Relaxed structures: BP

Biaxial strain was applied to BP in the (001) plane. Positive strain is tensile. The atoms and the rest of the lattice relaxed, so that the only stress is the imposed one.

BP (F-43m), +0.75% biaxial strain in the (001) plane, relaxed in PBE:
{"group": "I-4m2", "cell": {"a": 3.24, "c": 4.534}, "sites": [["B", "2a", 0, 0, 0], ["P", "2d", 0, 0.5, 0.75]]}

BP (F-43m), +1.5% biaxial strain in the (001) plane, relaxed in PBE:
{"group": "I-4m2", "cell": {"a": 3.264, "c": 4.519}, "sites": [["B", "2a", 0, 0, 0], ["P", "2d", 0, 0.5, 0.75]]}

BP (F-43m), +2.25% biaxial strain in the (001) plane, relaxed in PBE:
{"group": "I-4m2", "cell": {"a": 3.289, "c": 4.504}, "sites": [["B", "2a", 0, 0, 0], ["P", "2d", 0, 0.5, 0.75]]}

BP (F-43m), +2.25% biaxial strain in the (001) plane, other dimensions held, relaxed in PBE:
{"group": "I-4m2", "cell": {"a": 3.289, "c": 4.548}, "sites": [["B", "2a", 0, 0, 0], ["P", "2d", 0, 0.5, 0.75]]}
